Trigonal ScCu3P2 from first principles

ScCu3P2 was modelled from YCu3P2 (P-3m1) by replacing Y by Sc.

How was it computed?
The geometry is from r2SCAN (our DFT code, 500 eV cutoff) under symmetry constraints. Values from the hybrid HSE06 (our DFT code), PBEsol (our DFT code) and the machine-learned potential PET-OMat-S follow a separate relaxation.

Computing times, on virtual CPUs of a shared AMD EPYC server
Method | k-points | One run
r2SCAN (our DFT code) | 10×10×5 | 27 s on 1 CPU
PBEsol (our DFT code) | 10×10×5 | 16 s on 1 CPU
r2SCAN-L (VASP) | 10×10×5 | not given
r2SCAN+rVV10+SOC (our DFT code) | 10×10×5 | 55 s on 1 CPU
HSE06 (our DFT code) | 8×8×4 | 54 s on 2 CPUs
PET-OMat-S | n/a | under 1 s on 1 CPU
One run is the wall time to compute the 6-atom cell from scratch, at fixed geometry with those k-points, plus any analysis of its bands, orbitals and charges, which differs between methods.

A machine-learned potential finds that this structure, once disturbed, distorts and gains at least 33 meV per atom. The formation energy's elemental references include orthorhombic P. HSE06 tends to make a metal's bands too wide and its moments too large, so a GGA is often nearer to measurement. The density of states is a broadened average over interpolated bands, and can be 20% or more from the value at the Fermi level itself.

What does the calculation predict?
Property | r2SCAN | HSE06 | PBEsol | PET-OMat-S
Formation energy (eV/atom) | −0.569 | −0.608 | −0.551 | −0.487
Volume per atom (Å³) | 13.88 | 14.07 | 13.48 | 13.99
Bulk modulus (GPa) | 126 | 119 | 134 | n/a
Density of states at E_F (states/eV per atom) | 0.08 | 0.04 | 0.10 | n/a
Shear modulus (GPa) | 34 | 42 | 34 | n/a
Debye temperature from elasticity (K) | 335 | 369 | 332 | n/a

It has no band gap in r2SCAN, and the states at the Fermi level are mainly P p and Sc d. It has none in HSE06 either.

What is known of its stability?
At 0 K, PBEsol finds no imaginary vibration at the zone centre, though PET-OMat-S finds it unstable against strain.

Where are the atoms?
The crystal is trigonal (P-3m1). Its primitive cell in fractional coordinates:
a, b, c = 3.879, 3.879, 6.393 Å; α, β, γ = 90°, 90°, 120°
P 0.3333 0.6667 0.7563
P 0.6667 0.3333 0.2437
Cu 0 0 0.5
Cu 0.3333 0.6667 0.3242
Cu 0.6667 0.3333 0.6758
Sc 0 0 0